Orthorhombic TiTa6W5 from first principles

The starting structure is a calculated one from the Alexandria database (agm006067510).

How was it computed?
The geometry is from r2SCAN (our DFT code, 500 eV cutoff) under symmetry constraints. Single-point runs followed with the hybrid HSE06 (our DFT code). Values from PBEsol (our DFT code) and the machine-learned potential PET-OMat-S follow a separate relaxation.

Computing times, on virtual CPUs of a shared AMD EPYC server
Method | k-points | One run
r2SCAN (our DFT code) | 7×7×7 | 1.9 min on 1 CPU
r2SCAN (VASP) | 7×7×7 | not given
PBEsol (our DFT code) | 7×7×7 | 73 s on 1 CPU
r2SCAN (our DFT code, second run) | 7×7×7 | 97 s on 4 CPUs
HSE06 (our DFT code) | 7×7×7 | 99 s on 16 CPUs
HISS (our DFT code) | 7×7×7 | 69 s on 16 CPUs
PET-OMat-S | n/a | under 1 s on 1 CPU
One run is the wall time to compute the 12-atom cell from scratch, at fixed geometry with those k-points, plus any analysis of its bands, orbitals and charges, which differs between methods.

HSE06 tends to make a metal's bands too wide and its moments too large, so a GGA is often nearer to measurement. The density of states is a broadened average over interpolated bands, and can be 20% or more from the value at the Fermi level itself.

Where are the atoms?
The crystal is orthorhombic (Immm). Its primitive cell in fractional coordinates:
a, b, c = 4.56, 6.47, 7.927 Å; α, β, γ = 114.09°, 106.72°, 90°
Ti 0 0 0
Ta 0.5 0.745 0
Ta 0.5 0.255 0
Ta 0.8316 0.0841 0.6631
Ta 0.1684 0.9159 0.3369
Ta 0.8316 0.579 0.6631
Ta 0.1684 0.421 0.3369
W 0 0.5 0
W 0.6676 0.6676 0.3352
W 0.3324 0.3324 0.6648
W 0.3373 0.8373 0.6746
W 0.6627 0.1627 0.3254

What does the calculation predict?
Formation energy (eV/atom): r2SCAN gives −0.078, PBEsol gives −0.080, PET-OMat-S gives −0.074
Volume per atom (Å³): r2SCAN gives 16.89, PBEsol gives 16.59, PET-OMat-S gives 17.16
Bulk modulus (GPa): PBEsol gives 242, PET-OMat-S gives 218
Density of states within 0.4 eV of E_F (states/eV per atom): r2SCAN gives 0.85, HSE06 gives 0.69, PBEsol gives 0.89
Shear modulus (GPa): PBEsol gives 84, PET-OMat-S gives 61
Debye temperature from elasticity (K): PBEsol gives 291, PET-OMat-S gives 249

It has no band gap in r2SCAN, and the states at the Fermi level are mainly Ta d and W d. It has none in HSE06 or HISS either.

What is known of its stability?
At 0 K, PBEsol finds no imaginary vibration at the zone centre.